V2NbTa2C5 (I4/mmm)

The starting structure is that of TaC (Fm-3m), with 1/5 of the Ta replaced by Nb and 2/5 of the Ta replaced by V in one ordered arrangement.

We optimised the atoms and lattice with plane-wave r2SCAN in our DFT code, keeping the symmetry. We then ran the hybrid HSE06 (our DFT code) on the result. For comparison we relaxed it with PBEsol (our DFT code).

Computing times, on virtual CPUs of a shared Intel Xeon server
Method | k-points | One run
r2SCAN (our DFT code) | 10×10×10 | 2.1 min on 1 CPU
r2SCAN (VASP) | 10×10×10 | not given
PBEsol (our DFT code) | 10×10×10 | 83 s on 1 CPU
r2SCAN+SOC (our DFT code) | 10×10×10 | 1.8 min on 2 CPUs
HSE06 (our DFT code) | 10×10×10 | 58 s on 12 CPUs
One run is the wall time to compute the 10-atom cell from scratch, at fixed geometry with those k-points, plus any analysis of its bands, orbitals and charges, which differs between methods.

The formation energy's elemental references include diamond-cubic C. HSE06 tends to make a metal's bands too wide and its moments too large, so a GGA is often nearer to measurement. The density of states is a broadened average over interpolated bands, and can be 20% or more from the value at the Fermi level itself.

The crystal is tetragonal (I4/mmm). Its primitive cell in extended XYZ format, in Å:
10
Lattice="0 -3.0947 0 -3.0947 0 0 1.5473 -1.5473 -10.8536" pbc="T T T"
C 0 -3.095 -6.43
C -1.547 -1.547 -8.589
C -1.547 -1.547 0
C 0 -3.095 -2.265
C -1.547 -1.547 -4.424
V 0 -3.095 -4.439
V -1.547 -1.547 -6.415
Nb 0 0 0
Ta 0 -3.095 -8.571
Ta -1.547 -1.547 -2.283

Property | Method and value
Formation energy (eV/atom) | r2SCAN gives −0.629, PBEsol gives −0.564
Volume per atom (Å³) | r2SCAN gives 10.39, PBEsol gives 10.20
Bulk modulus (GPa) | PBEsol gives 324
Density of states at E_F (states/eV per atom) | r2SCAN gives 0.46, HSE06 gives 0.37, PBEsol gives 0.46
Shear modulus (GPa) | PBEsol gives 218
Debye temperature from elasticity (K) | PBEsol gives 707

It has no band gap in r2SCAN. It has none in HSE06 either.

At 0 K, PBEsol finds no imaginary vibration at the zone centre, though the machine-learned potential PET-OMat-S finds it unstable, with imaginary vibration in a supercell of 40 atoms (down to 113i cm⁻¹).